Relaxed structures: TiHf2NbO8

In TiHf2NbO8, a fraction x of the Hf atoms was replaced by Zr. Every composition used one cell of 12 atoms with 2 of these sites, and the atoms and the lattice relaxed.

TiHf2NbO8 (Pmmm), spin-polarized, relaxed in PBEsol (GPAW):
{"group": "Pmmm", "cell": {"a": 3.121, "b": 6.735, "c": 6.758}, "sites": [["Hf", "1b", 0.5, 0, 0], ["Hf", "1e", 0, 0.5, 0], ["Nb", "1c", 0, 0, 0.5], ["O", "2m", 0, 0.1958, 0], ["O", "2n", 0, 0.2996, 0.5], ["O", "2s", 0.5, 0, 0.3073], ["O", "2t", 0.5, 0.5, 0.2043], ["Ti", "1h", 0.5, 0.5, 0.5]]}
